Relaxed structures: Nb2Mo4IrPt

One point defect at a time was put into Nb2Mo4IrPt: Nb vacancy (site 1 of 2); Mo-on-Nb antisite (site 2 of 2). The perfect cell has 32 atoms. Its lattice was held, and the atoms relaxed.

Nb2Mo4IrPt (Pm), relaxed in r2SCAN:
{"group": "Pm", "cell": {"a": 5.04, "b": 5.025, "c": 5.052, "beta": 90.48}, "sites": [["Ir", "1a", 0.0105, 0, 0.9905], ["Mo", "1a", 0.5083, 0, 0.2457], ["Mo", "1b", 0.7512, 0.5, 0.0127], ["Mo", "2c", 0.9916, 0.2461, 0.4909], ["Nb", "1a", 0.5071, 0, 0.7516], ["Nb", "1b", 0.2477, 0.5, 0.0063], ["Pt", "1b", 0.492, 0.5, 0.5114]]}

A neutral Nb vacancy (site 1 of 2) in Nb2Mo4IrPt (Pm), 32-atom cell, relaxed in r2SCAN:
31
Lattice="5.0189 5.0255 -5.0305 5.0189 -5.0255 -5.0305 -5.0612 5.0255 -5.0727" pbc="T T T"
Mo 4.984 3.791 -12.619
Mo 2.525 5.025 -11.331
Nb 1.222 2.43 -10.084
Mo 3.743 2.479 -10.096
Nb 6.249 2.542 -10.137
Ir 0.052 5.026 -10.104
Nb 1.222 7.621 -10.084
Ir -0.012 0 -10.046
Ir 5.07 0 -9.947
Nb 7.563 0 -8.803
Nb 2.468 5.025 -8.846
Pt 7.468 -2.481 -7.566
Mo 4.896 -1.231 -7.565
Mo -0.034 1.235 -7.589
Mo 4.896 1.231 -7.565
Pt 2.459 2.526 -7.64
Pt 7.468 2.481 -7.566
Pt 2.459 7.525 -7.64
Mo -0.118 3.804 -7.533
Mo 4.978 3.795 -7.504
Mo -0.118 6.247 -7.533
Mo 2.573 0 -6.422
Mo 2.529 5.025 -6.283
Mo -2.345 5.025 -6.202
Mo 3.765 -2.478 -5.067
Mo -1.276 2.546 -5.066
Nb 1.23 2.484 -5.107
Mo 3.765 2.478 -5.067
Ir -0.019 0 -5.032
Nb 2.513 0 -3.82
Mo -0.041 1.23 -2.473

A neutral Nb vacancy (site 1 of 2) in Nb2Mo4IrPt (Pm), 32-atom cell, relaxed in LDA:
31
Lattice="4.9663 4.9658 -4.9785 4.9663 -4.9658 -4.9785 -4.9907 4.9658 -5.0029" pbc="T T T"
Mo 4.952 3.742 -12.476
Mo 2.502 4.966 -11.202
Nb 1.225 2.41 -9.962
Mo 3.718 2.445 -9.981
Nb 6.193 2.512 -10.021
Ir 0.056 4.966 -9.99
Ir 4.951 4.966 -9.963
Nb 1.225 7.522 -9.962
Ir 0.002 0 -9.924
Ir 5.001 0 -9.845
Nb 7.484 0 -8.714
Nb 2.464 4.966 -8.743
Pt 2.452 2.489 -7.55
Pt 2.452 7.442 -7.55
Pt 7.402 -2.454 -7.479
Mo 4.862 -1.222 -7.485
Mo -0.014 1.223 -7.498
Mo 4.862 1.222 -7.485
Pt 7.402 2.454 -7.479
Mo 4.936 3.745 -7.427
Mo -0.09 3.753 -7.443
Mo -0.09 6.178 -7.443
Mo 2.531 0 -6.351
Mo 2.496 4.966 -6.216
Mo -2.366 4.966 -6.116
Mo 3.728 -2.447 -5.01
Mo 3.728 2.447 -5.01
Mo -1.248 2.521 -5.002
Nb 1.227 2.454 -5.042
Nb 2.492 0 -3.766
Mo -0.03 1.22 -2.448

A neutral Mo-on-Nb antisite (site 2 of 2) in Nb2Mo4IrPt (Pm), 32-atom cell, relaxed in r2SCAN:
32
Lattice="5.0189 5.0255 -5.0305 5.0189 -5.0255 -5.0305 -5.0612 5.0255 -5.0727" pbc="T T T"
Ir 5.011 4.985 -15.071
Mo 4.967 3.788 -12.544
Mo 2.494 4.987 -11.337
Mo 1.213 2.513 -10.209
Nb 6.249 2.513 -10.153
Mo 3.714 2.513 -10.092
Nb 1.209 7.538 -10.089
Ir 5.037 -0.018 -10.038
Ir -0.008 5.066 -10.041
Nb 2.514 0.04 -8.837
Nb 7.543 0.015 -8.815
Nb 2.514 4.985 -8.837
Mo -0.07 1.238 -7.57
Pt 2.397 2.513 -7.573
Pt 7.451 2.513 -7.573
Mo -0.07 3.788 -7.57
Mo 5.004 -1.235 -7.453
Mo 4.955 1.241 -7.535
Mo 4.955 3.785 -7.535
Mo -0.052 6.263 -7.513
Mo 2.529 -0.032 -6.28
Mo -2.525 5.064 -6.307
Mo 2.529 5.058 -6.28
Mo -1.275 2.513 -5.178
Mo 3.758 2.513 -5.181
Mo 3.809 -2.513 -5.032
Ir 0.018 0.018 -5.007
Nb 1.213 2.513 -5.036
Nb 2.524 -0.015 -3.785
Pt -2.51 2.513 -2.629
Pt 2.542 2.513 -2.619
Mo -0.015 1.235 -2.423

A neutral Mo-on-Nb antisite (site 2 of 2) in Nb2Mo4IrPt (Pm), 32-atom cell, relaxed in LDA:
32
Lattice="4.9663 4.9658 -4.9785 4.9663 -4.9658 -4.9785 -4.9907 4.9658 -5.0029" pbc="T T T"
Ir 4.969 4.933 -14.914
Mo 4.932 3.737 -12.409
Mo 2.484 4.929 -11.206
Mo 1.216 2.483 -10.066
Mo 3.689 2.483 -9.981
Nb 6.189 2.483 -10.03
Nb 1.213 7.449 -9.975
Ir 4.986 -0.018 -9.933
Ir 0.002 4.998 -9.935
Nb 2.492 0.04 -8.734
Nb 7.465 0.017 -8.721
Nb 2.492 4.926 -8.734
Mo -0.052 1.228 -7.485
Mo 4.913 1.231 -7.456
Pt 2.402 2.483 -7.479
Pt 7.39 2.483 -7.483
Mo -0.052 3.738 -7.485
Mo 4.913 3.735 -7.456
Mo 4.956 -1.226 -7.385
Mo -0.034 6.194 -7.431
Mo 2.503 -0.029 -6.212
Mo -2.483 5.002 -6.228
Mo 2.503 4.995 -6.212
Mo -1.25 2.483 -5.089
Mo 3.722 2.483 -5.093
Mo 3.763 -2.483 -4.985
Ir 0.02 0.018 -4.954
Nb 1.21 2.483 -4.986
Nb 2.499 -0.017 -3.742
Pt -2.478 2.483 -2.578
Pt 2.505 2.483 -2.574
Mo -0.01 1.226 -2.406
